Relaxed structures: Na2IrO3

In Na2IrO3, every Ir atom was replaced by Mn, Mo or Ta. Each began in the structure of Na2IrO3, and the atoms and the lattice relaxed within its symmetry.

Na2IrO3 (C2/m), spin-polarized, relaxed in r2SCAN (VASP):
{"group": "C2/m", "cell": {"a": 5.482, "b": 9.471, "c": 5.535, "beta": 109.67}, "sites": [["Ir", "4g", 0, 0.333, 0], ["Na", "2a", 0, 0, 0], ["Na", "2d", 0, 0.5, 0.5], ["Na", "4h", 0, 0.1589, 0.5], ["O", "4i", 0.2046, 0.5, 0.209], ["O", "8j", 0.2455, 0.3158, 0.7928]]}

Na2MnO3 (C2/m), spin-polarized, not the ground state, relaxed in r2SCAN (VASP):
{"group": "C2/m", "cell": {"a": 5.176, "b": 8.974, "c": 5.579, "beta": 108.53}, "sites": [["Mn", "4g", 0, 0.3327, 0], ["Na", "2a", 0, 0, 0], ["Na", "2d", 0, 0.5, 0.5], ["Na", "4h", 0, 0.157, 0.5], ["O", "4i", 0.1935, 0.5, 0.2007], ["O", "8j", 0.2439, 0.312, 0.7996]]}

Na2MnO3 (C2/m), spin-polarized, not the ground state, relaxed in PBEsol (Quantum ESPRESSO):
{"group": "C2/m", "cell": {"a": 5.179, "b": 8.98, "c": 5.616, "beta": 108.47}, "sites": [["Mn", "4g", 0, 0.3326, 0], ["Na", "2a", 0, 0, 0], ["Na", "2d", 0, 0.5, 0.5], ["Na", "4h", 0, 0.1574, 0.5], ["O", "4i", 0.1908, 0.5, 0.1987], ["O", "8j", 0.2435, 0.3109, 0.8019]]}

Na2MoO3 (C2/m), unstable to distortion according to a learned potential, relaxed in PBEsol (Quantum ESPRESSO):
{"group": "C2/m", "cell": {"a": 5.462, "b": 8.807, "c": 5.832, "beta": 107.48}, "sites": [["Mo", "4g", 0, 0.3585, 0], ["Na", "2a", 0, 0, 0], ["Na", "2d", 0, 0.5, 0.5], ["Na", "4h", 0, 0.1651, 0.5], ["O", "4i", 0.2284, 0.5, 0.2437], ["O", "8j", 0.2344, 0.316, 0.8044]]}

Na2TaO3 (C2/m), relaxed in PBEsol (Quantum ESPRESSO):
{"group": "C2/m", "cell": {"a": 5.507, "b": 9.108, "c": 5.841, "beta": 107.1}, "sites": [["Na", "2a", 0, 0, 0], ["Na", "2d", 0, 0.5, 0.5], ["Na", "4h", 0, 0.162, 0.5], ["O", "4i", 0.2286, 0.5, 0.2377], ["O", "8j", 0.2284, 0.3168, 0.7982], ["Ta", "4g", 0, 0.3511, 0]]}
